Relaxed structures: CsCu2Br3

Biaxial strain was applied to CsCu2Br3 in the (001) plane. Positive strain is tensile. The atoms and the rest of the lattice relaxed, so that the only stress is the imposed one.

CsCu2Br3 (Cmcm), relaxed in PBE:
{"group": "Cmcm", "cell": {"a": 10.665, "b": 13.723, "c": 5.329}, "sites": [["Br", "4c", 0, 0.0984, 0.75], ["Br", "8g", 0.2191, 0.3795, 0.75], ["Cs", "4c", 0, 0.2954, 0.25], ["Cu", "8e", 0.1694, 0, 0]]}

CsCu2Br3 (Cmcm), -1.2% biaxial strain in the (001) plane, relaxed in PBE:
{"group": "Cmcm", "cell": {"a": 10.536, "b": 13.558, "c": 5.382}, "sites": [["Br", "4c", 0, 0.0999, 0.25], ["Br", "8g", 0.218, 0.3788, 0.25], ["Cs", "4c", 0, 0.2975, 0.75], ["Cu", "8e", 0.1698, 0, 0]]}

CsCu2Br3 (Cmcm), -2.4% biaxial strain in the (001) plane, relaxed in PBE:
{"group": "Cmcm", "cell": {"a": 10.408, "b": 13.394, "c": 5.442}, "sites": [["Br", "4c", 0, 0.1015, 0.75], ["Br", "8g", 0.2168, 0.3785, 0.75], ["Cs", "4c", 0, 0.3, 0.25], ["Cu", "8e", 0.1697, 0, 0]]}

CsCu2Br3 (Cmcm), -3.6% biaxial strain in the (001) plane, relaxed in PBE:
{"group": "Cmcm", "cell": {"a": 10.28, "b": 13.229, "c": 5.51}, "sites": [["Br", "4c", 0, 0.1035, 0.25], ["Br", "8g", 0.216, 0.3782, 0.25], ["Cs", "4c", 0, 0.3031, 0.75], ["Cu", "8e", 0.1691, 0, 0]]}

CsCu2Br3 (Cmcm), -3.6% biaxial strain in the (001) plane, other dimensions held, relaxed in PBE:
{"group": "Cmcm", "cell": {"a": 10.28, "b": 13.229, "c": 5.33}, "sites": [["Br", "4c", 0, 0.1044, 0.25], ["Br", "8g", 0.2147, 0.376, 0.25], ["Cs", "4c", 0, 0.3023, 0.75], ["Cu", "8e", 0.1701, 0, 0]]}
